Relaxed structures from a DFT study of Pt on Si's site in Si3N4 (P31c)

They can include metastable forms and reference structures, such as a clean host or a free molecule. Learned potentials proposed many of the starting structures, and made any amorphous part.

A periodic cell (N48PtSi35, charge -3, net moment 1 μB), relaxed in HSE06:
84
Lattice="3.8763 -6.7139 5.6197 -7.7525 0 5.6197 -3.8763 -6.7139 -5.6197" pbc="T T T"
Si -5.451 -7.001 -3.978
N -3.713 -6.84 -4.042
N -2.631 -8.878 -2.604
N -2.607 -4.561 -2.612
N -6.415 -6.817 -2.508
N -1.583 -11.246 -1.459
N -4.992 -9.316 -1.287
N -8.807 -6.425 -1.268
N -1.031 -6.357 -1.283
N -5.622 -4.334 -1.264
N -1.144 -2.617 -1.278
Si -3.536 -8.346 -1.215
N -3.901 -6.629 -1.25
Si -5.531 -6.073 -1.206
Si -2.564 -5.537 -1.175
Si -6.125 -9.583 -0.01
Si -7.937 -7.263 -0.022
Si -0.271 -7.283 0.009
Si -5.245 -3.242 -0.013
Si -2.291 -2.802 0.034
N -2.667 -8.527 0.169
N -6.31 -6.7 0.216
N -2.668 -4.516 0.215
Pt -1.531 -10.172 0.537
N -5.554 -9.004 1.54
N -8.706 -7.07 1.532
N -1.048 -6.942 1.545
N -5.03 -4.049 1.523
N -1.665 -2.214 1.534
Si 0.377 -11.851 1.642
Si -10.217 -7.935 1.62
Si -5.487 -7.257 1.637
Si -3.551 -4.96 1.642
Si -2.558 -7.796 1.655
N -3.886 -6.636 1.688
N -1.303 -11.746 1.84
N -3.888 -11.188 2.542
N -7.74 -4.474 2.486
N 0.012 -4.453 2.472
Si -2.267 -10.514 2.712
Si -4.106 -12.877 2.835
Si -5.21 -10.139 2.831
Si -7.967 -6.163 2.815
Si -0.214 -6.133 2.801
Si 1.616 -3.851 2.822
Si -6.175 -3.815 2.786
Si -9.084 -3.42 2.796
Si -1.317 -3.372 2.771
N -6.49 -11.312 3.024
N 1.371 -6.799 2.998
N -6.323 -6.673 3.027
N -2.612 -4.544 3.024
N -6.547 -2.135 3.009
N -2.736 -8.803 3.052
N -1.029 -6.378 4.34
N -5.531 -4.39 4.298
N -5.06 -9.314 4.361
Si 2.249 -6.162 4.369
Si -2.553 -5.557 4.438
Si -6.46 -12.299 4.46
Si -3.594 -8.393 4.464
N -3.88 -6.677 4.481
Si -5.512 -6.121 4.455
Si -7.418 -1.712 4.454
N -7.734 -8.902 5.323
N -0.016 -8.931 5.307
N -3.821 -2.231 5.275
Si -6.241 -9.6 5.63
Si -0.218 -7.247 5.612
Si -5.159 -3.282 5.572
N -2.64 -8.79 5.843
N 1.426 -6.782 5.759
N -6.35 -6.683 5.833
N -2.651 -4.554 5.836
N -6.436 -2.156 5.787
N -6.469 -11.314 5.863
N -5.516 -9.025 7.129
N -1.04 -6.991 7.146
N -5.015 -4.075 7.096
Si -5.53 -7.294 7.23
Si -2.568 -7.807 7.259
N -3.891 -6.692 7.268
Si -3.562 -4.99 7.268
N -3.861 -6.748 10.057

A periodic cell (N48PtSi35, charge -4), relaxed in HSE06:
84
Lattice="3.8763 -6.7139 5.6197 -7.7525 0 5.6197 -3.8763 -6.7139 -5.6197" pbc="T T T"
N -3.725 -6.77 -4.088
Si -5.461 -6.965 -3.964
N -2.656 -8.854 -2.614
N -2.622 -4.557 -2.622
N -6.443 -6.888 -2.475
N -1.61 -11.221 -1.435
N -5.001 -9.324 -1.288
N -8.814 -6.477 -1.291
N -1.036 -6.362 -1.288
N -1.15 -2.611 -1.286
Si -3.526 -8.37 -1.176
N -3.902 -6.645 -1.248
Si -5.535 -6.086 -1.216
Si -2.576 -5.539 -1.199
N -5.653 -4.345 -1.223
Si -6.129 -9.587 -0.011
Si -7.938 -7.272 -0.025
Si -0.247 -7.292 -0.012
Si -5.251 -3.243 -0.001
Si -2.291 -2.802 0.031
N -2.712 -8.637 0.212
N -6.312 -6.708 0.217
N -2.674 -4.519 0.204
Pt -1.227 -10.226 0.716
N -5.569 -9.007 1.543
N -8.705 -7.075 1.53
N -1.048 -6.951 1.519
N -5.027 -4.042 1.537
N -1.662 -2.216 1.528
Si 0.303 -11.721 1.584
Si -10.251 -7.887 1.615
Si -2.561 -7.822 1.63
Si -5.488 -7.261 1.636
Si -3.551 -4.966 1.634
N -3.885 -6.642 1.685
N -1.411 -11.832 1.965
N -7.743 -4.468 2.495
N 0.011 -4.451 2.465
N -3.909 -11.2 2.555
Si -2.286 -10.544 2.74
Si -4.104 -12.898 2.834
Si -5.217 -10.14 2.832
Si -7.974 -6.16 2.808
Si -0.218 -6.135 2.781
Si -6.18 -3.808 2.793
Si 1.611 -3.829 2.839
Si -9.102 -3.42 2.787
Si -1.316 -3.367 2.767
N -6.497 -11.312 3.021
N -2.727 -8.813 3.039
N 1.37 -6.789 2.994
N -6.322 -6.662 3.025
N -2.611 -4.545 3.015
N -6.552 -2.126 3.007
N -5.041 -9.295 4.342
N -1.031 -6.381 4.326
N -5.536 -4.38 4.306
Si -3.582 -8.39 4.445
Si 2.242 -6.135 4.372
Si -2.551 -5.555 4.429
Si -6.432 -12.3 4.459
N -3.876 -6.673 4.472
Si -5.509 -6.113 4.453
Si -7.429 -1.693 4.45
N -7.68 -8.886 5.256
N -0.021 -8.935 5.307
N -3.827 -2.24 5.282
Si -6.215 -9.614 5.614
Si -0.215 -7.246 5.601
Si -5.176 -3.27 5.584
N -6.307 -11.335 5.842
N -2.64 -8.782 5.839
N 1.423 -6.782 5.753
N -6.343 -6.651 5.839
N -2.655 -4.558 5.832
N -6.451 -2.139 5.789
N -5.506 -9.014 7.121
N -1.043 -6.991 7.132
N -5.02 -4.063 7.106
Si -5.529 -7.286 7.228
Si -2.572 -7.802 7.254
N -3.891 -6.685 7.259
Si -3.568 -4.982 7.268
N -3.865 -6.728 10.039

A periodic cell (N48PtSi35, net moment 2 μB), relaxed in HSE06:
84
Lattice="3.8763 -6.7139 5.6197 -7.7525 0 5.6197 -3.8763 -6.7139 -5.6197" pbc="T T T"
N -3.87 -6.756 -3.973
N -2.674 -8.884 -2.616
N -6.355 -6.709 -2.563
N -2.601 -4.6 -2.6
N -5.017 -9.346 -1.278
N -1.018 -6.328 -1.278
N -1.163 -2.629 -1.273
Si -3.526 -8.438 -1.174
N -3.872 -6.718 -1.176
N -8.82 -6.356 -1.231
Si -2.568 -5.579 -1.159
N -5.625 -4.416 -1.19
Si -5.511 -6.15 -1.146
Pt -1.032 -10.086 0.029
Si -6.172 -9.589 -0.006
Si -7.985 -7.253 0.013
Si -0.204 -7.124 0.005
Si -5.229 -3.274 0.034
Si -2.314 -2.882 0.011
N -2.576 -8.789 0.195
N -6.335 -6.748 0.236
N -2.688 -4.569 0.221
N -5.567 -9.025 1.539
N -8.793 -7.003 1.541
N -1.024 -7.011 1.527
N -1.695 -2.319 1.541
Si -10.305 -7.864 1.64
Si -2.539 -7.855 1.624
N -5.025 -4.093 1.553
Si 0.282 -11.784 1.726
Si -5.5 -7.293 1.654
N -3.868 -6.725 1.651
Si -3.56 -5.021 1.653
Si -1.646 -0.585 1.658
N -1.234 -11.024 1.756
N -0.031 -4.505 2.435
N -3.91 -11.196 2.528
N -7.745 -4.462 2.471
Si 1.537 -3.858 2.743
Si -4.118 -12.873 2.841
Si -5.241 -10.155 2.807
Si -0.233 -6.179 2.82
Si -7.968 -6.142 2.806
Si -6.177 -3.817 2.802
Si -1.344 -3.451 2.807
Si -9.087 -3.43 2.808
Si -2.364 -10.557 2.909
N -6.538 -11.292 3.026
N -2.645 -8.851 3.033
N 1.363 -6.818 3.024
N -6.324 -6.673 3.035
N -2.629 -4.602 3.034
N -6.557 -2.135 3.024
N 2.132 -4.569 4.151
N -4.973 -9.355 4.339
N -5.55 -4.38 4.319
Si -6.509 -12.295 4.43
N -1.031 -6.407 4.358
Si 2.211 -6.224 4.411
Si -3.525 -8.397 4.45
N -3.869 -6.706 4.462
Si -5.489 -6.105 4.45
Si -2.553 -5.581 4.459
Si -7.437 -1.718 4.456
N -7.567 -8.712 5.113
N -0.011 -8.955 5.323
N -3.867 -2.216 5.293
Si -6.122 -9.522 5.589
Si -0.233 -7.27 5.639
Si -5.207 -3.261 5.591
N -6.81 -11.172 5.786
N 1.417 -6.769 5.841
N -2.674 -4.561 5.837
N -6.488 -2.115 5.823
N -2.618 -8.806 5.85
N -6.306 -6.626 5.868
N -5.541 -9.024 7.132
N -5.044 -4.084 7.103
N -1.036 -7.011 7.175
Si -2.567 -7.82 7.273
Si -5.51 -7.28 7.257
N -3.883 -6.699 7.281
Si -3.585 -4.993 7.253
N -3.892 -6.746 10.08

A periodic cell (N48PtSi35, charge +2), relaxed in DD-RSH-CAM:
84
Lattice="3.8763 -6.7139 5.6197 -7.7525 0 5.6197 -3.8763 -6.7139 -5.6197" pbc="T T T"
N -3.883 -6.738 -3.976
N -2.669 -8.87 -2.616
N -6.332 -6.662 -2.594
N -2.591 -4.61 -2.597
N -1.738 -11.225 -1.412
N -5.027 -9.343 -1.276
N -1.026 -6.374 -1.281
N -1.164 -2.615 -1.262
Si -3.548 -8.44 -1.189
N -3.868 -6.73 -1.174
N -8.801 -6.356 -1.245
Si -5.504 -6.148 -1.155
Si -2.569 -5.592 -1.154
N -5.575 -4.406 -1.241
Pt -1.061 -10.147 -0.022
Si -6.183 -9.59 -0.003
Si -7.982 -7.255 0.011
Si -0.238 -7.093 0.039
Si -5.216 -3.267 0.026
Si -2.314 -2.889 0.014
N -2.562 -8.82 0.188
N -6.333 -6.748 0.217
N -2.69 -4.574 0.212
N -5.563 -9.025 1.531
N -8.802 -6.984 1.531
N -5.034 -4.103 1.538
N -1.699 -2.319 1.542
Si -10.304 -7.849 1.63
Si -2.555 -7.846 1.64
Si -5.506 -7.294 1.638
N -1.035 -7.011 1.55
N -3.872 -6.731 1.632
Si -3.567 -5.022 1.643
Si 0.343 -11.799 1.718
N -1.157 -10.848 1.696
Si -1.649 -0.598 1.653
N -3.901 -11.189 2.518
N -7.746 -4.469 2.501
N -0.042 -4.493 2.473
Si 1.504 -3.829 2.709
Si -4.109 -12.873 2.827
Si -5.245 -10.152 2.793
Si -0.25 -6.161 2.841
Si -7.966 -6.148 2.803
Si -6.173 -3.823 2.804
Si -9.07 -3.433 2.839
Si -1.373 -3.445 2.815
Si -2.389 -10.526 2.918
N -6.534 -11.297 3.017
N -2.673 -8.843 3.033
N -6.331 -6.688 3.023
N 1.392 -6.72 3.009
N -2.632 -4.615 3.024
N -6.563 -2.144 3.018
N -5 -9.348 4.338
N -5.56 -4.392 4.33
Si -6.48 -12.317 4.4
N -1.036 -6.406 4.363
Si 2.242 -6.259 4.424
Si -5.497 -6.116 4.431
Si -3.537 -8.386 4.461
N -3.88 -6.705 4.457
Si -2.565 -5.581 4.457
Si -7.427 -1.729 4.455
N -0.001 -8.947 5.332
N -7.628 -8.799 5.318
N -3.875 -2.219 5.319
Si -6.062 -9.564 5.631
Si -0.237 -7.268 5.64
Si -5.21 -3.268 5.599
N -6.82 -11.187 5.766
N -2.614 -8.81 5.839
N 1.423 -6.751 5.836
N -6.321 -6.713 5.835
N -2.69 -4.559 5.828
N -6.488 -2.114 5.829
N -5.055 -4.106 7.121
N -5.544 -9.029 7.163
N -1.032 -7.011 7.173
Si -3.579 -5.005 7.24
Si -2.56 -7.83 7.269
Si -5.497 -7.278 7.255
N -3.878 -6.707 7.271
N -3.875 -6.744 10.073

A periodic cell (N48PtSi35, charge +1, net moment 1 μB), relaxed in DD-RSH-CAM:
84
Lattice="3.8763 -6.7139 5.6197 -7.7525 0 5.6197 -3.8763 -6.7139 -5.6197" pbc="T T T"
N -3.874 -6.756 -3.976
N -2.667 -8.882 -2.61
N -6.347 -6.692 -2.579
N -2.608 -4.603 -2.615
N -1.813 -11.271 -1.359
N -5.02 -9.342 -1.272
N -1.021 -6.339 -1.28
N -1.165 -2.623 -1.267
Si -3.536 -8.431 -1.18
N -3.874 -6.72 -1.183
N -8.813 -6.363 -1.238
Si -5.51 -6.148 -1.157
Si -2.575 -5.58 -1.167
N -5.593 -4.411 -1.242
Pt -1.024 -10.083 -0.049
Si -6.178 -9.59 -0.001
Si -7.984 -7.257 0.015
Si -0.213 -7.068 0.033
Si -5.225 -3.279 0.019
Si -2.315 -2.887 0.015
N -2.542 -8.771 0.173
N -6.334 -6.749 0.223
N -2.695 -4.572 0.209
N -5.563 -9.025 1.536
N -8.796 -6.995 1.54
N -1.029 -6.991 1.545
N -5.035 -4.102 1.539
N -1.695 -2.33 1.546
Si -10.302 -7.862 1.638
Si -2.541 -7.841 1.623
Si -5.502 -7.293 1.645
N -3.87 -6.726 1.637
Si -3.564 -5.021 1.644
Si 0.298 -11.795 1.702
N -1.234 -10.99 1.655
Si -1.646 -0.605 1.661
N -3.912 -11.2 2.525
N -7.747 -4.464 2.493
N -0.032 -4.498 2.472
Si -4.115 -12.88 2.835
Si -5.241 -10.156 2.799
Si -0.238 -6.166 2.841
Si -7.965 -6.142 2.805
Si 1.524 -3.852 2.762
Si -6.174 -3.819 2.805
Si -1.357 -3.452 2.819
Si -9.082 -3.431 2.823
Si -2.372 -10.556 2.876
N -6.535 -11.296 3.022
N -2.658 -8.858 3.01
N 1.387 -6.754 3.019
N -6.325 -6.677 3.03
N -2.627 -4.614 3.026
N -6.565 -2.141 3.018
N -4.986 -9.347 4.333
N -5.55 -4.382 4.327
Si -6.493 -12.306 4.415
Si -3.524 -8.396 4.44
N -1.033 -6.411 4.367
Si 2.217 -6.253 4.44
Si -5.487 -6.106 4.441
N -3.871 -6.71 4.453
Si -2.558 -5.584 4.457
Si -7.432 -1.723 4.455
N -0.009 -8.96 5.33
N -7.583 -8.719 5.272
N -3.873 -2.221 5.324
Si -6.077 -9.536 5.615
Si -0.24 -7.282 5.645
Si -5.21 -3.269 5.61
N -6.81 -11.168 5.764
N -2.612 -8.81 5.833
N 1.417 -6.794 5.847
N -2.69 -4.56 5.829
N -6.486 -2.114 5.826
N -6.303 -6.638 5.862
N -5.533 -9.017 7.15
N -5.05 -4.097 7.137
N -1.037 -7.019 7.176
Si -3.579 -5.001 7.247
Si -2.565 -7.831 7.265
Si -5.498 -7.268 7.259
N -3.874 -6.702 7.273
N -3.887 -6.742 10.078

A periodic cell (N48PtSi35), relaxed in DD-RSH-CAM:
84
Lattice="3.8763 -6.7139 5.6197 -7.7525 0 5.6197 -3.8763 -6.7139 -5.6197" pbc="T T T"
N -3.864 -6.767 -3.975
N -2.672 -8.89 -2.61
N -6.364 -6.729 -2.562
N -2.619 -4.598 -2.626
N -1.879 -11.294 -1.31
N -5.016 -9.343 -1.268
N -1.018 -6.31 -1.278
N -1.165 -2.628 -1.27
Si -3.525 -8.426 -1.175
N -3.88 -6.713 -1.19
N -8.821 -6.371 -1.232
Si -5.517 -6.151 -1.16
Si -2.58 -5.57 -1.177
N -5.608 -4.417 -1.246
Pt -0.979 -10.029 -0.072
Si -6.173 -9.59 0.001
Si -7.984 -7.259 0.02
Si -0.197 -7.053 0.03
Si -5.234 -3.291 0.01
Si -2.315 -2.881 0.017
N -2.521 -8.729 0.155
N -6.334 -6.751 0.229
N -2.699 -4.569 0.208
N -5.563 -9.027 1.541
N -8.789 -7.005 1.548
N -1.023 -6.972 1.544
N -5.037 -4.102 1.54
N -1.289 -11.1 1.633
Si -10.302 -7.87 1.644
Si -2.526 -7.841 1.607
Si -5.497 -7.292 1.649
N -3.866 -6.724 1.641
Si -3.562 -5.021 1.644
N -1.692 -2.334 1.55
Si 0.254 -11.785 1.692
Si -1.642 -0.6 1.669
N -3.92 -11.212 2.531
N -7.747 -4.46 2.487
N -0.025 -4.499 2.47
Si -4.12 -12.889 2.84
Si -2.352 -10.583 2.831
Si -5.236 -10.162 2.804
Si -0.229 -6.166 2.843
Si -7.965 -6.138 2.808
Si 1.535 -3.869 2.809
Si -6.176 -3.817 2.805
Si -1.345 -3.455 2.82
Si -9.093 -3.43 2.812
N -6.534 -11.298 3.024
N -2.65 -8.871 2.991
N 1.383 -6.775 3.026
N -6.32 -6.667 3.034
N -2.625 -4.612 3.028
N -6.569 -2.139 3.017
N -4.974 -9.35 4.33
N -5.543 -4.375 4.326
Si -6.502 -12.298 4.427
Si -3.514 -8.406 4.421
N -3.864 -6.715 4.45
N -1.031 -6.416 4.369
Si -5.48 -6.1 4.449
Si 2.193 -6.239 4.455
Si -2.554 -5.587 4.457
Si -7.438 -1.715 4.455
N -7.539 -8.654 5.225
N -0.017 -8.972 5.329
N -3.872 -2.224 5.329
Si -6.09 -9.515 5.604
Si -0.242 -7.294 5.647
Si -5.212 -3.27 5.622
N -6.795 -11.156 5.764
N -2.612 -8.811 5.826
N -2.69 -4.561 5.831
N -6.484 -2.112 5.822
N 1.413 -6.837 5.851
N -6.291 -6.583 5.884
N -5.523 -9.009 7.141
N -1.041 -7.027 7.177
N -5.047 -4.089 7.152
Si -2.571 -7.833 7.26
Si -5.5 -7.26 7.263
N -3.873 -6.7 7.274
Si -3.58 -4.998 7.253
N -3.898 -6.736 10.082

A periodic cell (N48PtSi35, charge -1, net moment 1 μB), relaxed in DD-RSH-CAM:
84
Lattice="3.8763 -6.7139 5.6197 -7.7525 0 5.6197 -3.8763 -6.7139 -5.6197" pbc="T T T"
N -3.857 -6.771 -3.976
N -2.681 -8.889 -2.617
N -2.614 -4.596 -2.61
N -6.377 -6.746 -2.545
N -1.733 -11.279 -1.435
N -5.012 -9.344 -1.269
N -1.019 -6.302 -1.278
N -1.167 -2.629 -1.278
Si -3.513 -8.433 -1.165
N -3.876 -6.709 -1.182
N -8.833 -6.364 -1.221
Si -5.517 -6.153 -1.151
Si -2.572 -5.568 -1.166
N -5.64 -4.42 -1.179
Si -6.168 -9.588 0.001
Si -7.985 -7.257 0.019
Si -0.189 -7.154 -0.03
Si -5.235 -3.28 0.036
Si -2.314 -2.874 0.015
Pt -0.987 -10.037 0.098
N -2.566 -8.756 0.193
N -6.331 -6.761 0.234
N -2.7 -4.561 0.217
N -5.568 -9.025 1.547
N -8.785 -7.012 1.548
N -1.007 -7.01 1.515
N -1.691 -2.317 1.544
Si -10.303 -7.872 1.644
Si -2.526 -7.853 1.616
N -5.027 -4.089 1.56
Si 0.243 -11.785 1.724
Si -5.493 -7.289 1.654
N -3.862 -6.719 1.654
Si -3.558 -5.017 1.653
Si -1.643 -0.57 1.662
N -1.311 -11.19 1.765
N -7.754 -4.454 2.479
N -0.016 -4.499 2.461
N -3.924 -11.206 2.556
Si -5.239 -10.157 2.819
Si -0.221 -6.178 2.81
Si -7.97 -6.136 2.81
Si 1.562 -3.863 2.787
Si -6.184 -3.818 2.806
Si -9.106 -3.426 2.795
Si -1.329 -3.446 2.812
Si -4.125 -12.88 2.853
Si -2.356 -10.588 2.889
N -6.532 -11.301 3.025
N -2.643 -8.868 3.018
N 1.373 -6.805 3.02
N -6.312 -6.635 3.019
N -2.614 -4.604 3.028
N -6.569 -2.136 3.017
N -4.96 -9.357 4.342
N -5.547 -4.374 4.322
Si -6.524 -12.284 4.445
Si -3.518 -8.406 4.436
N -1.026 -6.413 4.353
Si 2.204 -6.202 4.419
Si -5.482 -6.102 4.449
N -3.86 -6.708 4.454
Si -2.546 -5.583 4.455
Si -7.442 -1.713 4.454
N -7.538 -8.669 4.976
N -0.017 -8.962 5.338
N -3.866 -2.219 5.313
Si -6.159 -9.487 5.561
Si -0.234 -7.277 5.64
Si -5.207 -3.262 5.601
N -6.813 -11.155 5.795
N -2.611 -8.799 5.842
N 1.416 -6.802 5.833
N -2.68 -4.561 5.832
N -6.48 -2.111 5.816
N -6.296 -6.617 5.863
N -5.557 -9.014 7.12
N -5.042 -4.08 7.112
N -1.04 -7.013 7.176
Si -2.571 -7.82 7.268
Si -5.514 -7.273 7.252
N -3.882 -6.697 7.275
Si -3.586 -4.992 7.256
N -3.899 -6.744 10.08

A periodic cell (N48PtSi35, charge -2), relaxed in DD-RSH-CAM:
84
Lattice="3.8763 -6.7139 5.6197 -7.7525 0 5.6197 -3.8763 -6.7139 -5.6197" pbc="T T T"
N -3.837 -6.769 -3.981
N -2.676 -8.89 -2.62
N -2.615 -4.583 -2.606
N -6.383 -6.755 -2.536
N -4.996 -9.341 -1.269
N -1.014 -6.293 -1.278
N -1.158 -2.634 -1.28
Si -3.487 -8.436 -1.155
N -3.868 -6.704 -1.183
N -8.835 -6.357 -1.218
Si -5.51 -6.149 -1.154
Si -2.565 -5.559 -1.166
N -5.643 -4.414 -1.169
Si -6.155 -9.582 -0.002
Si -7.977 -7.248 0.015
Si -0.185 -7.176 -0.035
Si -5.232 -3.274 0.037
Si -2.307 -2.861 0.018
Pt -0.939 -9.993 0.245
N -2.567 -8.744 0.213
N -6.323 -6.753 0.235
N -2.696 -4.55 0.218
N -5.566 -9.019 1.549
N -8.771 -7.018 1.549
N -1.014 -6.968 1.503
N -1.682 -2.297 1.543
Si -10.294 -7.875 1.644
Si -2.503 -7.851 1.617
N -5.021 -4.083 1.559
Si 0.241 -11.776 1.724
Si -5.482 -7.282 1.655
N -3.854 -6.709 1.667
Si -3.549 -5.011 1.655
Si -1.634 -0.529 1.652
N -1.347 -11.291 1.787
N -7.752 -4.455 2.474
N -0.006 -4.493 2.453
N -3.922 -11.197 2.567
Si -5.238 -10.149 2.828
Si -0.211 -6.174 2.801
Si -7.964 -6.138 2.814
Si 1.588 -3.871 2.778
Si -6.183 -3.816 2.798
Si -9.105 -3.421 2.784
Si -1.312 -3.435 2.806
Si -4.126 -12.871 2.859
Si -2.345 -10.587 2.886
N -6.522 -11.3 3.021
N -2.631 -8.862 3.026
N 1.346 -6.878 3.018
N -6.302 -6.625 3.018
N -2.609 -4.587 3.03
N -6.562 -2.134 3.011
N 2.229 -4.61 4.072
N -4.959 -9.349 4.346
N -1.023 -6.403 4.349
N -5.539 -4.367 4.309
Si -3.518 -8.403 4.437
Si 2.209 -6.198 4.376
Si -6.541 -12.271 4.452
N -3.855 -6.7 4.457
Si -5.479 -6.096 4.454
Si -2.54 -5.573 4.454
Si -7.436 -1.713 4.451
N -7.531 -8.66 4.931
N -0.015 -8.955 5.342
N -3.85 -2.208 5.293
Si -6.187 -9.48 5.559
Si -0.224 -7.267 5.634
Si -5.193 -3.248 5.58
N -6.78 -11.16 5.817
N -2.606 -8.79 5.844
N 1.423 -6.798 5.812
N -2.673 -4.553 5.833
N -6.468 -2.105 5.807
N -6.293 -6.597 5.867
N -5.53 -9.013 7.104
N -5.029 -4.057 7.078
Si -5.52 -7.279 7.249
N -1.036 -7.003 7.173
Si -2.571 -7.808 7.267
N -3.886 -6.689 7.276
Si -3.592 -4.98 7.262
N -3.892 -6.756 10.075

A periodic cell (N48PtSi35, charge -3, net moment 1 μB), relaxed in DD-RSH-CAM:
84
Lattice="3.8763 -6.7139 5.6197 -7.7525 0 5.6197 -3.8763 -6.7139 -5.6197" pbc="T T T"
Si -5.444 -6.987 -3.981
N -3.71 -6.844 -4.042
N -2.645 -8.886 -2.617
N -2.578 -4.583 -2.614
N -6.406 -6.789 -2.519
N -1.577 -11.261 -1.486
N -5.003 -9.313 -1.296
N -3.911 -6.622 -1.268
N -8.803 -6.418 -1.262
N -1.025 -6.367 -1.276
N -5.627 -4.326 -1.257
N -1.142 -2.622 -1.275
Si -3.552 -8.337 -1.233
Si -5.533 -6.062 -1.204
Si -2.561 -5.549 -1.174
Si -6.128 -9.583 -0.013
Si -7.936 -7.261 -0.016
Si -0.265 -7.285 0.022
Si -5.241 -3.234 -0.009
Si -2.289 -2.811 0.039
N -2.696 -8.481 0.148
N -6.307 -6.707 0.212
N -2.676 -4.521 0.206
Pt -1.628 -10.16 0.514
N -5.556 -9.007 1.539
N -8.709 -7.067 1.535
N -5.027 -4.046 1.524
N -1.666 -2.22 1.533
Si -10.218 -7.939 1.616
Si -2.565 -7.794 1.646
Si -5.486 -7.26 1.636
N -1.051 -6.943 1.551
Si -3.551 -4.961 1.638
Si 0.393 -11.865 1.65
N -3.891 -6.632 1.691
N -1.262 -11.709 1.846
N -3.885 -11.19 2.548
N -7.73 -4.478 2.505
N 0.007 -4.46 2.483
Si -2.269 -10.514 2.715
Si -4.108 -12.875 2.84
Si -5.207 -10.139 2.832
Si -7.966 -6.165 2.822
Si -0.214 -6.141 2.806
Si 1.608 -3.858 2.815
Si -6.17 -3.815 2.789
Si -9.072 -3.427 2.801
Si -1.322 -3.379 2.768
N -6.48 -11.319 3.015
N -2.743 -8.801 3.047
N 1.373 -6.805 2.993
N -6.321 -6.67 3.023
N -2.61 -4.557 3.019
N -6.554 -2.137 3.004
N -1.027 -6.377 4.346
N -5.525 -4.391 4.298
N -5.061 -9.32 4.365
Si 2.251 -6.166 4.361
Si -2.553 -5.56 4.437
Si -6.463 -12.298 4.457
Si -3.594 -8.396 4.464
N -3.878 -6.68 4.478
Si -5.509 -6.123 4.453
Si -7.417 -1.714 4.452
N -0.009 -8.926 5.325
N -3.822 -2.227 5.289
N -7.727 -8.904 5.381
Si -6.238 -9.607 5.643
Si -0.213 -7.243 5.618
Si -5.156 -3.282 5.571
N -2.63 -8.778 5.84
N 1.43 -6.77 5.763
N -6.341 -6.694 5.83
N -2.661 -4.552 5.829
N -6.426 -2.149 5.779
N -6.493 -11.318 5.861
N -5.502 -9.033 7.136
N -5.016 -4.073 7.093
Si -5.524 -7.301 7.229
N -1.037 -6.991 7.151
Si -2.567 -7.805 7.26
N -3.889 -6.691 7.266
Si -3.565 -4.989 7.265
N -3.86 -6.753 10.054

A periodic cell (N48PtSi35, charge -4), relaxed in DD-RSH-CAM:
84
Lattice="3.8763 -6.7139 5.6197 -7.7525 0 5.6197 -3.8763 -6.7139 -5.6197" pbc="T T T"
N -3.724 -6.772 -4.086
Si -5.458 -6.952 -3.97
N -2.669 -8.863 -2.622
N -2.612 -4.568 -2.625
N -6.438 -6.867 -2.483
N -1.607 -11.235 -1.452
N -5.009 -9.322 -1.29
N -3.906 -6.646 -1.25
N -8.814 -6.469 -1.285
N -1.036 -6.364 -1.286
N -1.149 -2.613 -1.282
Si -3.53 -8.372 -1.179
Si -5.534 -6.085 -1.211
Si -2.578 -5.545 -1.199
N -5.648 -4.344 -1.219
Si -6.134 -9.585 -0.011
Si -7.941 -7.27 -0.02
Si -0.243 -7.286 -0.006
Si -5.247 -3.24 0.001
Si -2.291 -2.806 0.035
N -2.715 -8.621 0.206
N -6.312 -6.718 0.216
N -2.686 -4.52 0.197
Pt -1.215 -10.212 0.733
N -5.57 -9.009 1.543
N -8.709 -7.068 1.532
N -1.049 -6.949 1.523
N -5.029 -4.042 1.538
N -1.665 -2.219 1.528
Si 0.302 -11.729 1.591
Si -10.253 -7.889 1.614
Si -2.565 -7.816 1.622
Si -5.488 -7.262 1.636
Si -3.552 -4.966 1.633
N -3.889 -6.639 1.684
N -1.401 -11.82 1.975
N -7.742 -4.468 2.509
N 0.006 -4.453 2.476
N -3.906 -11.202 2.565
Si -2.29 -10.547 2.749
Si -4.108 -12.897 2.841
Si -5.213 -10.141 2.832
Si -7.975 -6.158 2.813
Si -0.215 -6.136 2.784
Si -6.181 -3.809 2.795
Si 1.606 -3.838 2.836
Si -9.099 -3.423 2.793
Si -1.319 -3.37 2.767
N -6.487 -11.319 3.011
N -2.736 -8.814 3.03
N 1.372 -6.791 2.986
N -6.32 -6.652 3.019
N -2.607 -4.555 3.011
N -6.56 -2.13 2.999
N -5.037 -9.301 4.343
N -1.03 -6.383 4.328
N -5.534 -4.378 4.306
Si -3.581 -8.391 4.441
Si 2.243 -6.14 4.364
Si -2.55 -5.557 4.43
Si -7.427 -1.696 4.447
Si -6.439 -12.302 4.453
N -3.873 -6.674 4.465
Si -5.505 -6.112 4.45
N -7.665 -8.872 5.273
N -0.017 -8.932 5.323
N -3.83 -2.236 5.294
Si -6.211 -9.61 5.618
Si -0.214 -7.246 5.606
Si -5.174 -3.27 5.585
N -6.34 -11.33 5.834
N -2.631 -8.775 5.831
N 1.424 -6.783 5.751
N -6.335 -6.654 5.834
N -2.664 -4.555 5.826
N -6.441 -2.132 5.782
N -5.501 -9.019 7.125
N -1.041 -6.992 7.137
N -5.021 -4.065 7.103
Si -5.527 -7.291 7.224
Si -2.572 -7.801 7.25
N -3.89 -6.686 7.254
Si -3.57 -4.985 7.265
N -3.866 -6.734 10.035
